Computed properties of TiMo2Co2Si3 (Cmcm)

TiMo2Co2Si3 was built from Ti3Co2Si3 (Cmcm; itself made from Zr3Co2Si3 by substitution) by replacing 66.7% of the Ti by Mo in an ordered pattern.

Method
The DFT code relaxed the cell in PBE, with the DFT code's soft PAW datasets, plane waves to 420 eV, Gaussian smearing of 0.1 eV. A copy was also relaxed with the machine-learned potential SevenNet-l3i5 and r2SCAN.

Computing times, on virtual CPUs of a shared Intel Xeon (Granite Rapids) server
Method | k-points | One run
PBE | 9×9×3 | 2.9 min on 1 CPU
r2SCAN | 9×9×3 | 2.4 min on 1 CPU
SevenNet-l3i5 | n/a | under 1 s on 1 CPU
One run is the wall time to compute the 16-atom cell from scratch, at fixed geometry with those k-points, plus any analysis of its bands, orbitals and charges, which differs between methods.

The density of states is a broadened average over interpolated bands, and can be 20% or more from the value at the Fermi level itself. The properties listed below are for a state with no moment on Co.

Properties
Property | Method and value
Formation energy (eV/atom) | PBE gives −0.573, SevenNet-l3i5 gives −0.603, r2SCAN gives −0.538
Volume per atom (Å³) | PBE gives 13.24, SevenNet-l3i5 gives 13.33, r2SCAN gives 12.98
Bulk modulus (GPa) | SevenNet-l3i5 gives 204
Density of states within 0.4 eV of E_F (states/eV per atom) | PBE gives 0.52, r2SCAN gives 0.43

It has no band gap in PBE, and the states at the Fermi level are mainly Mo d and Co d.

Stability
At 0 K, SevenNet-l3i5 finds no imaginary vibration in a supercell of 64 atoms.

Structure
The crystal is orthorhombic, Cmcm (No. 63), with a = 3.505 Å, b = 9.947 Å, c = 12.152 Å. Its sites are Si 8f (0, 0.390, 0.0370), 4c (0, 0.653, 1/4); Mo 8f (0, 0.054, 0.1200); Ti 4c (0, 0.362, 1/4); Co 8f (0, 0.225, 0.5898).